Crystal record: Ru4Zn3NiP4 (P-43m)

Ru4Zn3NiP4 was built from RuPdP (F-43m) by replacing 25% of the Pd by Ni in an ordered pattern, then replacing Pd by Zn.

Our DFT code relaxed the cell in r2SCAN, with our DFT code's soft PAW datasets, plane waves to 500 eV, Gaussian smearing of 0.1 eV. A copy was also relaxed with the hybrid HSE06 (our DFT code) and PBEsol (our DFT code).

Computing times, on virtual CPUs of a shared AMD EPYC server
Method | k-points | One run
r2SCAN (our DFT code) | 5×5×5 | 31 s on 1 CPU
PBEsol (our DFT code) | 5×5×5 | 20 s on 1 CPU
r2SCAN+rVV10 (VASP) | 5×5×5 | not given
HSE06 (our DFT code) | 5×5×5 | 56 s on 4 CPUs
HSEsol (our DFT code) | 5×5×5 | 57 s on 4 CPUs
PBEsol+DMFT (w2dynamics) | 8×8×8 | not given
One run is the wall time to compute the 12-atom cell from scratch, at fixed geometry with those k-points, plus any analysis of its bands, orbitals and charges, which differs between methods. DMFT's k-points and times are for primitive cells, which can have fewer atoms, and one run covers its bands and all the iterations of its loop.

The properties listed below are for a state with no moment on Ni. The formation energy's elemental references include orthorhombic P. HSE06 tends to make a metal's bands too wide and its moments too large, so a GGA is often nearer to measurement. The density of states is a broadened average over interpolated bands, and can be 20% or more from the value at the Fermi level itself.

Property | Method and value
Formation energy (eV/atom) | r2SCAN gives −0.233, HSE06 gives −0.236, PBEsol gives −0.214
Volume per atom (Å³) | r2SCAN gives 13.90, HSE06 gives 13.78, PBEsol gives 13.72
Bulk modulus (GPa) | HSE06 gives 194, PBEsol gives 194
Density of states within 0.4 eV of E_F (states/eV per atom) | r2SCAN gives 0.52, HSE06 gives 0.43, PBEsol gives 0.53

It has no band gap in r2SCAN, and the states at the Fermi level are mainly Ru d and P p. It has none in HSE06 or HSEsol either. Dynamical mean-field theory (PBEsol+DMFT in w2dynamics; U = 8.5 eV and J = 0.93 eV on Ni d; U = 4.7 eV and J = 0.62 eV on Ru d; a static U of 2 eV on P p) describes the paramagnet at 600 K. Such results depend on U and J, and some true Mott insulators stay metals. The paramagnet is a Fermi liquid. It has a mass enhancement of 1.2 and no large unscreened d moment.

At 0 K, r2SCAN finds no imaginary vibration at the zone centre, though the machine-learned potential SevenNet-0 finds a vibration that is very soft or unstable.

data_Ru4Zn3NiP4
_symmetry_space_group_name_H-M 'P-43m'
_symmetry_Int_Tables_number 215
_cell_length_a 5.505
_cell_length_b 5.505
_cell_length_c 5.505
_cell_angle_alpha 90
_cell_angle_beta 90
_cell_angle_gamma 90
loop_
_atom_site_label
_atom_site_fract_x
_atom_site_fract_y
_atom_site_fract_z
P1 0.2597 0.2597 0.7403
Ru1 0 0 0
Ru2 0 0.5 0.5
Ni1 0.5 0.5 0.5
Zn1 0 0 0.5